Relaxed structures: InBrF

In InBrF, every In atom was replaced by Al or Ga. Each began in the structure of InBrF, and the atoms and the lattice relaxed within its symmetry.

InBrF (C2/m), relaxed in rev-vdW-DF2 (VASP):
{"group": "C2/m", "cell": {"a": 10.293, "b": 3.872, "c": 7.73, "beta": 92.96}, "sites": [["Br", "4i", 0.1382, 0.5, 0.3419], ["F", "4i", 0.1771, 0.5, 0.9258], ["In", "4i", 0.1161, 0, 0.0968]]}

InBrF (C2/m), relaxed in vdW-DF (SIESTA):
{"group": "C2/m", "cell": {"a": 10.364, "b": 4.005, "c": 8.071, "beta": 92.83}, "sites": [["Br", "4i", 0.1357, 0.5, 0.3382], ["F", "4i", 0.175, 0.5, 0.9283], ["In", "4i", 0.1163, 0, 0.0992]]}

AlBrF (P-1), relaxed in rev-vdW-DF2 (VASP):
{"group": "P-1", "cell": {"a": 3.762, "b": 4.878, "c": 7.541, "alpha": 93.45, "beta": 96.24, "gamma": 106.1}, "sites": [["Al", "2i", 0.0284, 0.2396, 0.0879], ["Br", "2i", 0.3616, 0.7524, 0.68], ["F", "2i", 0.28, 0.6177, 0.086]]}

AlBrF (P-1), relaxed in vdW-DF (SIESTA):
{"group": "P-1", "cell": {"a": 3.978, "b": 4.928, "c": 7.705, "alpha": 91.9, "beta": 98.56, "gamma": 104.94}, "sites": [["Al", "2i", 0.0146, 0.233, 0.0858], ["Br", "2i", 0.3279, 0.7751, 0.6812], ["F", "2i", 0.2748, 0.6035, 0.0881]]}

GaBrF (P-1), relaxed in rev-vdW-DF2 (VASP):
{"group": "P-1", "cell": {"a": 3.707, "b": 4.901, "c": 7.765, "alpha": 95.65, "beta": 90.32, "gamma": 111.95}, "sites": [["Br", "2i", 0.3697, 0.7391, 0.68], ["F", "2i", 0.3199, 0.6432, 0.0837], ["Ga", "2i", 0.1094, 0.2307, 0.0967]]}

GaBrF (P-1), relaxed in vdW-DF (SIESTA):
{"group": "P-1", "cell": {"a": 3.883, "b": 4.953, "c": 8.009, "alpha": 94.47, "beta": 92.99, "gamma": 109.71}, "sites": [["Br", "2i", 0.372, 0.7478, 0.6818], ["F", "2i", 0.2998, 0.6363, 0.0852], ["Ga", "2i", 0.0523, 0.2271, 0.0959]]}
